Relaxed structures: Ta2O5

Biaxial strain was applied to Ta2O5 in the (001) plane. Positive strain is tensile. The atoms and the rest of the lattice relaxed, so that the only stress is the imposed one.

Ta2O5 (Cmmm), -1.6% biaxial strain in the (001) plane, relaxed in PBEsol:
{"group": "Cmmm", "cell": {"a": 3.778, "b": 12.8, "c": 3.867}, "sites": [["O", "2a", 0, 0, 0], ["O", "4i", 0, 0.315, 0], ["O", "4j", 0, 0.1493, 0.5], ["Ta", "4i", 0, 0.1462, 0]]}

Ta2O5 (Cmmm), -0.8% biaxial strain in the (001) plane, relaxed in PBEsol:
{"group": "Cmmm", "cell": {"a": 3.809, "b": 12.904, "c": 3.863}, "sites": [["O", "2a", 0, 0, 0], ["O", "4i", 0, 0.3149, 0], ["O", "4j", 0, 0.1494, 0.5], ["Ta", "4i", 0, 0.1462, 0]]}

Ta2O5 (Cmmm), +0.8% biaxial strain in the (001) plane, relaxed in PBEsol:
{"group": "Cmmm", "cell": {"a": 3.87, "b": 13.112, "c": 3.857}, "sites": [["O", "2a", 0, 0, 0], ["O", "4i", 0, 0.3148, 0], ["O", "4j", 0, 0.1496, 0.5], ["Ta", "4i", 0, 0.146, 0]]}

Ta2O5 (Cmmm), +1.6% biaxial strain in the (001) plane, relaxed in PBEsol:
{"group": "Cmmm", "cell": {"a": 3.901, "b": 13.216, "c": 3.853}, "sites": [["O", "2a", 0, 0, 0], ["O", "4i", 0, 0.3147, 0], ["O", "4j", 0, 0.1497, 0.5], ["Ta", "4i", 0, 0.1459, 0]]}

Ta2O5 (Cmmm), +1.6% biaxial strain in the (001) plane, other dimensions held, relaxed in PBEsol:
{"group": "Cmmm", "cell": {"a": 3.901, "b": 13.216, "c": 3.86}, "sites": [["O", "2a", 0, 0, 0], ["O", "4i", 0, 0.3147, 0], ["O", "4j", 0, 0.1495, 0.5], ["Ta", "4i", 0, 0.1459, 0]]}
